Ni4CuAgIn6 (P2/m)

Ni4CuAgIn6 was built from Ni4AuAgIn6 (P2/m; itself made from NiIn by substitution) by replacing Au by Cu.

Method
Structure relaxed by r2SCAN in the program VASP. Relaxed separately: the machine-learned potential PET-OMat-S and BEEF-vdW (VASP).

Computing times, on virtual CPUs of a shared Intel Xeon server
Method | k-points | One run
r2SCAN (VASP) | 7×4×7 | 5.7 min on 16 CPUs
BEEF-vdW (VASP) | 7×4×7 | 2.7 min on 16 CPUs
PET-OMat-S | n/a | under 1 s on 1 CPU
One run is the wall time to compute the 12-atom cell from scratch, at fixed geometry with those k-points, plus any analysis of its bands, orbitals and charges, which differs between methods.

The properties listed below are for a state with no moment on Ni. BEEF-vdW is a GGA with nonlocal correlation for dispersion forces, fitted with surface chemistry in mind. The density of states is a broadened average over interpolated bands, and can be 20% or more from the value at the Fermi level itself.

Properties
Formation energy (eV/atom): r2SCAN gives −0.140, PET-OMat-S gives −0.098, BEEF-vdW gives −0.069
Volume per atom (Å³): r2SCAN gives 18.14, PET-OMat-S gives 18.69, BEEF-vdW gives 19.25
Bulk modulus (GPa): PET-OMat-S gives 90
Density of states within 0.4 eV of E_F (states/eV per atom): r2SCAN gives 0.43, BEEF-vdW gives 0.49

It has no band gap in r2SCAN, and the states at the Fermi level are mainly Ni d.

Stability
At 0 K, PET-OMat-S finds no imaginary vibration in a supercell of 48 atoms.

Structure
{"space_group": "P2/m (No. 10)", "abc_angstrom": [5.258, 8.859, 5.333], "angles": [90, 118.82, 90], "sites": [["Ni", "1d", 0.5, 0, 0], ["Ni", "1c", 0, 0, 0.5], ["Ni", "1e", 0.5, 0.5, 0], ["Ni", "1h", 0.5, 0.5, 0.5], ["Ag", "1g", 0.5, 0, 0.5], ["In", "4o", 0.67, 0.2546, 0.3183], ["In", "1a", 0, 0, 0], ["In", "1b", 0, 0.5, 0], ["Cu", "1f", 0, 0.5, 0.5]]}